Relaxed structures: MnB2

In MnB2, one B atom in 16 was replaced by S or Se. All runs used one cell of 24 atoms, in which the atoms and the lattice relaxed.

S substituting for B in MnB2 (P6/mmm), 1 in 16, spin-polarized, relaxed in r2SCAN:
{"group": "P3m1", "cell": {"a": 6.088, "c": 6.496}, "sites": [["B", "1a", 0, 0, 0.7504], ["B", "1b", "1/3", "2/3", 0.2502], ["B", "1b", "1/3", "2/3", 0.7496], ["B", "3d", 0.0033, 0.5016, 0.2501], ["B", "3d", 0.3291, 0.1645, 0.7502], ["B", "3d", 0.3587, 0.1793, 0.2499], ["B", "3d", 0.5015, 0.003, 0.7499], ["Mn", "1c", "2/3", "1/3", 0.5184], ["Mn", "1c", "2/3", "1/3", 0.9816], ["Mn", "3d", 0.1794, 0.3587, 0.523], ["Mn", "3d", 0.1797, 0.3594, 0.977], ["S", "1a", 0, 0, 0.2498]]}

S substituting for B in MnB2 (P6/mmm), 1 in 16, spin-polarized, relaxed in PBEsol:
{"group": "P3m1", "cell": {"a": 6.018, "c": 6.014}, "sites": [["B", "1a", 0, 0, 0.25], ["B", "1a", 0, 0, 0.75], ["B", "1c", "2/3", "1/3", 0.7501], ["B", "3d", 0.021, 0.5105, 0.25], ["B", "3d", 0.1645, 0.329, 0.25], ["B", "3d", 0.168, 0.336, 0.75], ["B", "3d", 0.5013, 0.0025, 0.75], ["Mn", "1b", "1/3", "2/3", 0.524], ["Mn", "1b", "1/3", "2/3", 0.9759], ["Mn", "3d", 0.3102, 0.1551, 0.9717], ["Mn", "3d", 0.3103, 0.1552, 0.5282], ["S", "1c", "2/3", "1/3", 0.25]]}

Se substituting for B in MnB2 (P6/mmm), 1 in 16, spin-polarized, relaxed in r2SCAN:
{"group": "P3m1", "cell": {"a": 6.147, "c": 6.592}, "sites": [["B", "1a", 0, 0, 0.7457], ["B", "1b", "1/3", "2/3", 0.2503], ["B", "1b", "1/3", "2/3", 0.743], ["B", "3d", 0.0028, 0.5014, 0.2519], ["B", "3d", 0.3293, 0.1646, 0.749], ["B", "3d", 0.3753, 0.1876, 0.2682], ["B", "3d", 0.5022, 0.0044, 0.7462], ["Mn", "1c", "2/3", "1/3", 0.5343], ["Mn", "1c", "2/3", "1/3", 0.9837], ["Mn", "3d", 0.1787, 0.3574, 0.523], ["Mn", "3d", 0.1823, 0.3645, 0.9647], ["Se", "1a", 0, 0, 0.2337]]}

Se substituting for B in MnB2 (P6/mmm), 1 in 16, spin-polarized, relaxed in HSE06:
{"group": "P3m1", "cell": {"a": 6.187, "c": 6.923}, "sites": [["B", "1a", 0, 0, 0.7475], ["B", "1b", "1/3", "2/3", 0.2533], ["B", "1b", "1/3", "2/3", 0.7465], ["B", "3d", 0.0031, 0.5015, 0.2564], ["B", "3d", 0.3303, 0.1651, 0.7471], ["B", "3d", 0.3744, 0.1872, 0.264], ["B", "3d", 0.5015, 0.0031, 0.7449], ["Mn", "1c", "2/3", "1/3", 0.5243], ["Mn", "1c", "2/3", "1/3", 0.9806], ["Mn", "3d", 0.1764, 0.3529, 0.5214], ["Mn", "3d", 0.1772, 0.3543, 0.9676], ["Se", "1a", 0, 0, 0.2434]]}
